Relaxed structures: W3Mo2

Biaxial strain was applied to W3Mo2 in the (010) plane. Positive strain is tensile. Indices refer to the conventional cell of the ordered crystal (C2/m). On the cubic axes of the simpler crystal in which Mo and W aren't told apart, (010) is of the type {110}. The atoms and the rest of the lattice relaxed, so that the only stress is the imposed one.

W3Mo2 (C2/m), -2% biaxial strain in the (010) plane, relaxed in PBE (VASP):
{"group": "C2/m", "cell": {"a": 12.843, "b": 4.568, "c": 2.697, "beta": 98.02}, "sites": [["Mo", "4i", 0.0998, 0.5, 0.9004], ["W", "2c", 0, 0, 0.5], ["W", "4i", 0.2001, 0, 0.2972]]}

W3Mo2 (C2/m), -1% biaxial strain in the (010) plane, relaxed in PBE (VASP):
{"group": "C2/m", "cell": {"a": 12.974, "b": 4.529, "c": 2.724, "beta": 98.02}, "sites": [["Mo", "4i", 0.0999, 0.5, 0.9], ["W", "2c", 0, 0, 0.5], ["W", "4i", 0.2, 0, 0.2975]]}

W3Mo2 (C2/m), +1% biaxial strain in the (010) plane, relaxed in PBE (VASP):
{"group": "C2/m", "cell": {"a": 13.236, "b": 4.45, "c": 2.779, "beta": 98.02}, "sites": [["Mo", "4i", 0.0999, 0.5, 0.8992], ["W", "2c", 0, 0, 0.5], ["W", "4i", 0.1999, 0, 0.298]]}

W3Mo2 (C2/m), +2% biaxial strain in the (010) plane, relaxed in PBE (VASP):
{"group": "C2/m", "cell": {"a": 13.367, "b": 4.413, "c": 2.807, "beta": 98.02}, "sites": [["Mo", "4i", 0.1, 0.5, 0.8989], ["W", "2c", 0, 0, 0.5], ["W", "4i", 0.1999, 0, 0.2982]]}

W3Mo2 (C2/m), +2% biaxial strain in the (010) plane, other dimensions held, relaxed in PBE (VASP):
{"group": "C2/m", "cell": {"a": 13.367, "b": 4.489, "c": 2.807, "beta": 98.02}, "sites": [["Mo", "4i", 0.1, 0.5, 0.8991], ["W", "2c", 0, 0, 0.5], ["W", "4i", 0.1999, 0, 0.2983]]}
